Relaxed structures: Ag2CoSn

In Ag2CoSn, every Sn atom was replaced by Al or Bi. Each began in the structure of Ag2CoSn, and the atoms and the lattice relaxed within its symmetry.

Ag2CoSn (Fm-3m), spin-polarized, unstable to distortion according to a learned potential, relaxed in r2SCAN (VASP):
{"group": "Fm-3m", "cell": {"a": 6.474}, "sites": [["Ag", "8c", 0.25, 0.25, 0.25], ["Co", "4b", 0, 0, 0.5], ["Sn", "4a", 0, 0, 0]]}

Ag2CoAl (Fm-3m), spin-polarized, unstable to distortion according to a learned potential, relaxed in LDA (VASP) (doubtful):
{"group": "Fm-3m", "cell": {"a": 6.055}, "sites": [["Ag", "8c", 0.25, 0.25, 0.25], ["Al", "4a", 0, 0, 0], ["Co", "4b", 0, 0, 0.5]]}

Ag2CoBi (Fm-3m), spin-polarized, unstable to distortion according to a learned potential, relaxed in LDA (VASP):
{"group": "Fm-3m", "cell": {"a": 6.538}, "sites": [["Ag", "8c", 0.25, 0.25, 0.25], ["Bi", "4a", 0, 0, 0], ["Co", "4b", 0, 0, 0.5]]}

Ag2CoBi (Fm-3m), spin-polarized, unstable to distortion according to a learned potential, relaxed in r2SCAN (VASP):
{"group": "Fm-3m", "cell": {"a": 6.798}, "sites": [["Ag", "8c", 0.25, 0.25, 0.25], ["Bi", "4a", 0, 0, 0], ["Co", "4b", 0, 0, 0.5]]}

Ag2CoBi (Fm-3m), held on the lattice of Ag2CoSn, spin-polarized, relaxed in PBE (GPAW):
{"group": "Fm-3m", "cell": {"a": 6.573}, "sites": [["Ag", "8c", 0.25, 0.25, 0.25], ["Bi", "4a", 0, 0, 0], ["Co", "4b", 0, 0, 0.5]]}

Ag2CoBi (Fm-3m), held on the lattice of Ag2CoSn, spin-polarized, relaxed in LDA (VASP) (doubtful):
{"group": "Fm-3m", "cell": {"a": 6.316}, "sites": [["Ag", "8c", 0.25, 0.25, 0.25], ["Bi", "4a", 0, 0, 0], ["Co", "4b", 0, 0, 0.5]]}
